TiCoNiCu (P4mm)

The starting structure is that of TiCu (P4/nmm), with 1/2 of the Cu replaced by Ni and 1/2 of the Ti replaced by Co in one ordered arrangement.

Method
PBE: plane-wave DFT (VASP), gave the structure
PET-OMat-S: machine-learned potential, relaxed for itself

Computing times, on virtual CPUs of a shared server
Method | k-points | One run
PBE (VASP) | 12×12×7 | 3.5 min on 1 CPU
r2SCAN (VASP) | 12×12×7 | 5.7 min on 2 CPUs
PET-OMat-S | n/a | under 1 s on 1 CPU
One run is the wall time to compute the 4-atom cell from scratch, at fixed geometry with those k-points, plus any analysis of its bands, orbitals and charges, which differs between methods.

The plasma energy is the unscreened one, from the bands' slopes on the Fermi surface, which was sampled on a fine grid of its own, and not on the k-mesh. It is not the plasmon's energy, which is shifted by transitions between bands. Among metals that have been measured, Drude fits to optical data mostly come within 10% of such values for simple and noble metals. They are up to about 40% lower for transition metals and their compounds, and lower still for strongly correlated ones. The mean over directions is a root mean square. Bulk TiCoNiCu was computed with parallel spins. At its relaxed geometry under PBE, the lower of two antiparallel starts ends within 15 meV per magnetic atom, so the true order is left open.

Properties
Formation energy (eV/atom): PBE gives −0.241, PET-OMat-S gives −0.241
Spin moment per atom (μB): PBE gives 0.07
Volume per atom (Å³): PBE gives 12.23, PET-OMat-S gives 12.18
Drude plasma energy (mean over directions), in eV: PBE gives 3.02

It has no band gap in PBE.

Stability
At 0 K, PET-OMat-S finds it unstable, with imaginary vibration in a supercell of 32 atoms (down to 26i cm⁻¹).

Structure
data_TiCoNiCu
_symmetry_space_group_name_H-M 'P4mm'
_symmetry_Int_Tables_number 99
_cell_length_a 3.014
_cell_length_b 3.014
_cell_length_c 5.385
_cell_angle_alpha 90
_cell_angle_beta 90
_cell_angle_gamma 90
loop_
_atom_site_label
_atom_site_fract_x
_atom_site_fract_y
_atom_site_fract_z
Ti1 0 0 0.3801
Co1 0.5 0.5 0.6244
Ni1 0.5 0.5 0.1182
Cu1 0 0 0.8773